Crystal record: PtPd4CoSi2Ge (Pm)

PtPd4CoSi2Ge was built from PtPd4NiSi3 (Pm; itself made from Pd2Si by substitution) by replacing Ni by Co, then replacing 33.3% of the Si by Ge in an ordered pattern.

We optimised the atoms and lattice with plane-wave PBEsol in VASP, keeping the symmetry. We then ran LAK (VASP) on the result. For comparison we relaxed it with the machine-learned potential PET-OMat-S.

Computing times, on virtual CPUs of a shared server
Method | k-points | One run
PBEsol (VASP) | 5×9×5 | 3.6 min on 6 CPUs
LAK (VASP) | 5×9×5 | 10 min on 8 CPUs
PET-OMat-S | n/a | under 1 s on 1 CPU
One run is the wall time to compute the 9-atom cell from scratch, at fixed geometry with those k-points, plus any analysis of its bands, orbitals and charges, which differs between methods.

A machine-learned potential finds that this structure, once disturbed, distorts and gains at least 84 meV per atom. The density of states is a broadened average over interpolated bands, and can be 20% or more from the value at the Fermi level itself. The spins were started parallel, and another order may lie lower.

The crystal is monoclinic (Pm). Its primitive cell in fractional coordinates:
a, b, c = 6.53, 3.4, 6.518 Å; α, β, γ = 90°, 120.44°, 90°
Ge 0.6683 0 0.3289
Si 0.3239 0 0.6625
Si 0.0024 0.5 0.0073
Co 0.0377 0.5 0.4092
Pd 0.2637 0 0.2639
Pd 0.9887 0 0.7291
Pd 0.7457 0 0.0082
Pd 0.5921 0.5 0.619
Pt 0.3774 0.5 0.9719

Property | PBEsol | PET-OMat-S | LAK
Formation energy (eV/atom) | −0.547 | −0.503 | n/a
Spin moment per atom (μB) | 0.09 | n/a | 0.17
Volume per atom (Å³) | 13.86 | 14.40 | n/a
Density of states within 0.4 eV of E_F (states/eV per atom) | 0.48 | n/a | 0.20

It has no band gap in PBEsol.

At 0 K, PET-OMat-S finds it unstable, with imaginary vibration at the zone centre (down to 30i cm⁻¹).